Relaxed structures: NaHSO4

In NaHSO4, every S atom was replaced by Se or Te. Each began in the structure of NaHSO4, and the atoms and the lattice relaxed within its symmetry.

NaHSeO4 (P21/c), relaxed in r2SCAN (VASP):
{"group": "P2_1/c", "cell": {"a": 5.257, "b": 7.899, "c": 9.277, "beta": 111.57}, "sites": [["H", "4e", 0.3756, 0.0378, 0.1317], ["Na", "4e", 0.0016, 0.5025, 0.205], ["O", "4e", 0.2294, 0.6074, 0.048], ["O", "4e", 0.2646, 0.2454, 0.8221], ["O", "4e", 0.2715, 0.5668, 0.6396], ["O", "4e", 0.3832, 0.6549, 0.3892], ["Se", "4e", 0.4164, 0.7252, 0.5623]]}

NaHSeO4 (P21/c), relaxed in PBE (VASP):
{"group": "P2_1/c", "cell": {"a": 5.356, "b": 8.122, "c": 9.617, "beta": 111.67}, "sites": [["H", "4e", 0.3817, 0.0365, 0.1271], ["Na", "4e", 0.0019, 0.5022, 0.2046], ["O", "4e", 0.2216, 0.6147, 0.045], ["O", "4e", 0.2696, 0.2462, 0.8273], ["O", "4e", 0.2756, 0.5644, 0.6364], ["O", "4e", 0.3828, 0.6551, 0.3902], ["Se", "4e", 0.4138, 0.7234, 0.5594]]}

NaHSeO4 (P21/c), held on the lattice of NaHSO4, relaxed in r2SCAN (VASP):
{"group": "P2_1/c", "cell": {"a": 5.084, "b": 7.511, "c": 9.211, "beta": 112.72}, "sites": [["H", "4e", 0.3588, 0.0441, 0.1251], ["Na", "4e", 0.0019, 0.003, 0.2949], ["O", "4e", 0.2436, 0.5869, 0.0529], ["O", "4e", 0.2486, 0.2432, 0.8113], ["O", "4e", 0.2532, 0.5677, 0.6312], ["O", "4e", 0.3907, 0.6643, 0.389], ["Se", "4e", 0.4214, 0.7314, 0.5648]]}

NaHSeO4 (P21/c), held on the lattice of NaHSO4, relaxed in PBE (VASP):
{"group": "P2_1/c", "cell": {"a": 5.169, "b": 7.736, "c": 9.48, "beta": 112.67}, "sites": [["H", "4e", 0.3714, 0.044, 0.1234], ["Na", "4e", 0.0026, 0.0005, 0.2947], ["O", "4e", 0.2327, 0.5966, 0.0507], ["O", "4e", 0.2521, 0.2444, 0.8169], ["O", "4e", 0.2613, 0.5633, 0.631], ["O", "4e", 0.388, 0.6645, 0.3892], ["Se", "4e", 0.4187, 0.7286, 0.5629]]}
